Relaxed structures: TaSi2C3

Biaxial strain was applied to TaSi2C3 in the (0001) plane. Positive strain is tensile. Indices refer to the conventional cell of the ordered crystal (P3m1). The atoms and the rest of the lattice relaxed, so that the only stress is the imposed one.

TaSi2C3 (P3m1), relaxed in r2SCAN:
{"group": "P3m1", "cell": {"a": 3.172, "c": 15.997}, "sites": [["C", "1a", 0, 0, 0.4478], ["C", "1a", 0, 0, 0.7901], ["C", "1b", "1/3", "2/3", 0.1351], ["C", "1b", "1/3", "2/3", 0.6026], ["C", "1c", "2/3", "1/3", 0.2912], ["C", "1c", "2/3", "1/3", 0.9794], ["Si", "1a", 0, 0, 0.3285], ["Si", "1b", "1/3", "2/3", 0.0152], ["Si", "1b", "1/3", "2/3", 0.4857], ["Si", "1c", "2/3", "1/3", 0.1721], ["Ta", "1a", 0, 0, 0.6614], ["Ta", "1c", "2/3", "1/3", 0.8446]]}

TaSi2C3 (P3m1), -0.8% biaxial strain in the (0001) plane, relaxed in r2SCAN:
{"group": "P3m1", "cell": {"a": 3.147, "c": 16.057}, "sites": [["C", "1a", 0, 0, 0.4473], ["C", "1a", 0, 0, 0.7895], ["C", "1b", "1/3", "2/3", 0.1353], ["C", "1b", "1/3", "2/3", 0.6018], ["C", "1c", "2/3", "1/3", 0.291], ["C", "1c", "2/3", "1/3", 0.9798], ["Si", "1a", 0, 0, 0.3285], ["Si", "1b", "1/3", "2/3", 0.0159], ["Si", "1b", "1/3", "2/3", 0.4853], ["Si", "1c", "2/3", "1/3", 0.1724], ["Ta", "1a", 0, 0, 0.6615], ["Ta", "1c", "2/3", "1/3", 0.8455]]}

TaSi2C3 (P3m1), -0.8% biaxial strain in the (0001) plane, relaxed in PBEsol:
{"group": "P3m1", "cell": {"a": 3.138, "c": 16.051}, "sites": [["C", "1a", 0, 0, 0.4472], ["C", "1a", 0, 0, 0.7894], ["C", "1b", "1/3", "2/3", 0.1352], ["C", "1b", "1/3", "2/3", 0.6019], ["C", "1c", "2/3", "1/3", 0.2909], ["C", "1c", "2/3", "1/3", 0.9797], ["Si", "1a", 0, 0, 0.3284], ["Si", "1b", "1/3", "2/3", 0.0157], ["Si", "1b", "1/3", "2/3", 0.4852], ["Si", "1c", "2/3", "1/3", 0.1722], ["Ta", "1a", 0, 0, 0.6619], ["Ta", "1c", "2/3", "1/3", 0.8461]]}

TaSi2C3 (P3m1), -1.6% biaxial strain in the (0001) plane, relaxed in r2SCAN:
{"group": "P3m1", "cell": {"a": 3.121, "c": 16.117}, "sites": [["C", "1a", 0, 0, 0.4468], ["C", "1a", 0, 0, 0.7889], ["C", "1b", "1/3", "2/3", 0.1355], ["C", "1b", "1/3", "2/3", 0.601], ["C", "1c", "2/3", "1/3", 0.2908], ["C", "1c", "2/3", "1/3", 0.9802], ["Si", "1a", 0, 0, 0.3285], ["Si", "1b", "1/3", "2/3", 0.0165], ["Si", "1b", "1/3", "2/3", 0.4849], ["Si", "1c", "2/3", "1/3", 0.1727], ["Ta", "1a", 0, 0, 0.6616], ["Ta", "1c", "2/3", "1/3", 0.8463]]}

TaSi2C3 (P3m1), -1.6% biaxial strain in the (0001) plane, relaxed in PBEsol:
{"group": "P3m1", "cell": {"a": 3.112, "c": 16.116}, "sites": [["C", "1a", 0, 0, 0.4467], ["C", "1a", 0, 0, 0.7888], ["C", "1b", "1/3", "2/3", 0.1353], ["C", "1b", "1/3", "2/3", 0.6011], ["C", "1c", "2/3", "1/3", 0.2907], ["C", "1c", "2/3", "1/3", 0.9801], ["Si", "1a", 0, 0, 0.3284], ["Si", "1b", "1/3", "2/3", 0.0164], ["Si", "1b", "1/3", "2/3", 0.4848], ["Si", "1c", "2/3", "1/3", 0.1726], ["Ta", "1a", 0, 0, 0.6619], ["Ta", "1c", "2/3", "1/3", 0.847]]}

TaSi2C3 (P3m1), -2.4% biaxial strain in the (0001) plane, relaxed in r2SCAN:
{"group": "P3m1", "cell": {"a": 3.096, "c": 16.176}, "sites": [["C", "1a", 0, 0, 0.4463], ["C", "1a", 0, 0, 0.7883], ["C", "1b", "1/3", "2/3", 0.1356], ["C", "1b", "1/3", "2/3", 0.6002], ["C", "1c", "2/3", "1/3", 0.2907], ["C", "1c", "2/3", "1/3", 0.9806], ["Si", "1a", 0, 0, 0.3285], ["Si", "1b", "1/3", "2/3", 0.0172], ["Si", "1b", "1/3", "2/3", 0.4845], ["Si", "1c", "2/3", "1/3", 0.1731], ["Ta", "1a", 0, 0, 0.6616], ["Ta", "1c", "2/3", "1/3", 0.8472]]}

TaSi2C3 (P3m1), -2.4% biaxial strain in the (0001) plane, relaxed in PBEsol:
{"group": "P3m1", "cell": {"a": 3.087, "c": 16.181}, "sites": [["C", "1a", 0, 0, 0.4461], ["C", "1a", 0, 0, 0.7881], ["C", "1b", "1/3", "2/3", 0.1355], ["C", "1b", "1/3", "2/3", 0.6002], ["C", "1c", "2/3", "1/3", 0.2905], ["C", "1c", "2/3", "1/3", 0.9804], ["Si", "1a", 0, 0, 0.3285], ["Si", "1b", "1/3", "2/3", 0.0172], ["Si", "1b", "1/3", "2/3", 0.4845], ["Si", "1c", "2/3", "1/3", 0.173], ["Ta", "1a", 0, 0, 0.662], ["Ta", "1c", "2/3", "1/3", 0.8478]]}

TaSi2C3 (P3m1), -2.4% biaxial strain in the (0001) plane, other dimensions held, relaxed in r2SCAN:
{"group": "P3m1", "cell": {"a": 3.096, "c": 15.993}, "sites": [["C", "1a", 0, 0, 0.4465], ["C", "1a", 0, 0, 0.7887], ["C", "1b", "1/3", "2/3", 0.1357], ["C", "1b", "1/3", "2/3", 0.6004], ["C", "1c", "2/3", "1/3", 0.2908], ["C", "1c", "2/3", "1/3", 0.9808], ["Si", "1a", 0, 0, 0.3283], ["Si", "1b", "1/3", "2/3", 0.0169], ["Si", "1b", "1/3", "2/3", 0.4844], ["Si", "1c", "2/3", "1/3", 0.1728], ["Ta", "1a", 0, 0, 0.6615], ["Ta", "1c", "2/3", "1/3", 0.8471]]}

TaSi2C3 (P3m1), -2.4% biaxial strain in the (0001) plane, other dimensions held, relaxed in PBEsol:
{"group": "P3m1", "cell": {"a": 3.087, "c": 15.985}, "sites": [["C", "1a", 0, 0, 0.4463], ["C", "1a", 0, 0, 0.7885], ["C", "1b", "1/3", "2/3", 0.1355], ["C", "1b", "1/3", "2/3", 0.6005], ["C", "1c", "2/3", "1/3", 0.2906], ["C", "1c", "2/3", "1/3", 0.9807], ["Si", "1a", 0, 0, 0.3282], ["Si", "1b", "1/3", "2/3", 0.0168], ["Si", "1b", "1/3", "2/3", 0.4843], ["Si", "1c", "2/3", "1/3", 0.1727], ["Ta", "1a", 0, 0, 0.6618], ["Ta", "1c", "2/3", "1/3", 0.8478]]}
